MgSc2SnO6 (Imm2)

MgSc2SnO6 was built from BaSc2TiO6 (Pmn21; itself made from GdScO3 by substitution) by replacing Ba by Mg, then replacing Ti by Sn.

The geometry is from r2SCAN (VASP, 520 eV cutoff) under symmetry constraints. Values from PBEsol (VASP) and the machine-learned potential SevenNet-l3i5+D3(BJ) follow a separate relaxation.

Computing times, on virtual CPUs of a shared server
Method | k-points | One run
r2SCAN (VASP) | 6×6×6 | not given
r2SCAN (GPAW) | 6×6×6 | 11 min on 8 CPUs
PBEsol (VASP) | 6×6×6 | not given
LAK (VASP) | 6×6×6 | not given
SevenNet-l3i5+D3(BJ) | n/a | under 1 s on 1 CPU
One run is the wall time to compute the 10-atom cell from scratch, at fixed geometry with those k-points, plus any analysis of its bands, orbitals and charges, which differs between methods.

A machine-learned potential finds that this structure, once disturbed, distorts and gains at least 15 meV per atom.

The crystal is orthorhombic, Imm2 (No. 44), with a = 5.640 Å, b = 8.260 Å, c = 5.153 Å. Its sites are O 8e (0.256, 0.156, 0.003), 2b (0, 1/2, 0.057), 2a (0, 0, 0.424); Sc 4d (0, 0.230, 0.261); Sn 2b (1/2, 0, 0.179); Mg 2a (0, 0, 0.807). Mg has 5 O at 1.97 to 2.18 Å; Sc has 6 O at 2.06 to 2.47 Å; Sn has 5 O at 1.95 to 2.09 Å.

At 0 K, SevenNet-l3i5+D3(BJ) finds it unstable, with imaginary vibration at the zone centre (down to 83i cm⁻¹).

Property | Method and value
Band gap (eV) | r2SCAN gives 2.14, PBEsol gives 1.54
Formation energy (eV/atom) | r2SCAN gives −2.928, PBEsol gives −2.751, SevenNet-l3i5+D3(BJ) gives −2.732
Volume per atom (Å³) | r2SCAN gives 12.00, PBEsol gives 11.89, SevenNet-l3i5+D3(BJ) gives 12.02
Harmonic-mean electron mass (m_e) | r2SCAN gives 0.439, PBEsol gives 0.401
Harmonic-mean hole mass (m_e) | r2SCAN gives 1.29, PBEsol gives 1.17

In r2SCAN the gap is direct; the valence edge is mainly O p; the conduction edge is mainly Sn s and O p.